Relaxed structures: Pt3TeSe5

One point defect at a time was put into Pt3TeSe5: Se vacancy (site 5 of 5); Pt vacancy (site 2 of 3). The perfect cell has 36 atoms. Its lattice was held, and the atoms relaxed.

A neutral Se vacancy (site 5 of 5) in Pt3TeSe5 (P3m1), 36-atom cell, relaxed in PBE+D3(BJ) (VASP):
{"group": "P3m1", "cell": {"a": 7.649, "c": 14.524}, "sites": [["Pt", "1b", "1/3", "2/3", 0.3412], ["Pt", "1b", "1/3", "2/3", 0.6659], ["Pt", "1b", "1/3", "2/3", 0.991], ["Pt", "3d", 0.3333, 0.1667, 0.9921], ["Pt", "3d", 0.3338, 0.1669, 0.3397], ["Pt", "3d", 0.3355, 0.1678, 0.6635], ["Se", "1a", 0, 0, 0.4269], ["Se", "1c", "2/3", "1/3", 0.2529], ["Se", "1c", "2/3", "1/3", 0.5705], ["Se", "1c", "2/3", "1/3", 0.9026], ["Se", "3d", 0.1632, 0.3264, 0.5837], ["Se", "3d", 0.1656, 0.3312, 0.9011], ["Se", "3d", 0.1668, 0.3337, 0.2548], ["Se", "3d", 0.5021, 0.0042, 0.7499], ["Se", "3d", 0.5026, 0.0052, 0.4281], ["Te", "1a", 0, 0, 0.0903], ["Te", "3d", 0.0008, 0.5004, 0.0896]]}

A neutral Pt vacancy (site 2 of 3) in Pt3TeSe5 (P3m1), 36-atom cell, relaxed in PBE+D3(BJ) (VASP):
{"group": "P3m1", "cell": {"a": 7.649, "c": 14.524}, "sites": [["Pt", "1b", "1/3", "2/3", 0.6636], ["Pt", "1b", "1/3", "2/3", 0.9937], ["Pt", "3d", 0.3311, 0.1655, 0.6633], ["Pt", "3d", 0.334, 0.167, 0.3384], ["Pt", "3d", 0.3346, 0.1673, 0.9951], ["Se", "1a", 0, 0, 0.424], ["Se", "1a", 0, 0, 0.7548], ["Se", "1c", "2/3", "1/3", 0.2532], ["Se", "1c", "2/3", "1/3", 0.5684], ["Se", "1c", "2/3", "1/3", 0.9016], ["Se", "3d", 0.1628, 0.3255, 0.2499], ["Se", "3d", 0.1647, 0.3293, 0.9065], ["Se", "3d", 0.1662, 0.3324, 0.5776], ["Se", "3d", 0.5019, 0.0039, 0.7478], ["Se", "3d", 0.5067, 0.0135, 0.428], ["Te", "1a", 0, 0, 0.1022], ["Te", "3d", 0.0005, 0.5003, 0.0932]]}
